ZrHf2Zn3 (P4/mmm)

This crystal was built from ZrTi2Zn3 (P4/mmm) by replacing Ti by Hf.

PBEsol: plane-wave DFT (GPAW), gave the structure

Computing times, on virtual CPUs of a shared Intel Xeon server
Method | k-points | One run
PBEsol (GPAW) | 11×11×4 | 3.4 min on 2 CPUs
r2SCAN (Quantum ESPRESSO) | 11×11×4 | not given
TM (VASP) | 11×11×4 | not given
HSE06 (VASP) | 6×6×2 | not given
One run is the wall time to compute the 6-atom cell from scratch, at fixed geometry with those k-points, plus any analysis of its bands, orbitals and charges, which differs between methods.

Property | PBEsol
Formation energy (eV/atom) | −0.248
Volume per atom (Å³) | 17.46

It has no band gap in PBEsol. The hybrid CAM-B3LYP in the program VASP has no result, as it ends with partly filled bands, in which exact exchange at long range can trap a run. The machine-learned potential SevenNet-0 has no result, as it relaxes the parent to another structure.

data_ZrHf2Zn3
_symmetry_space_group_name_H-M 'P4/mmm'
_symmetry_Int_Tables_number 123
_cell_length_a 3.267
_cell_length_b 3.267
_cell_length_c 9.816
_cell_angle_alpha 90
_cell_angle_beta 90
_cell_angle_gamma 90
loop_
_atom_site_label
_atom_site_fract_x
_atom_site_fract_y
_atom_site_fract_z
Hf1 0 0 0.3344
Zn1 0.5 0.5 0.5
Zn2 0.5 0.5 0.1709
Zr1 0 0 0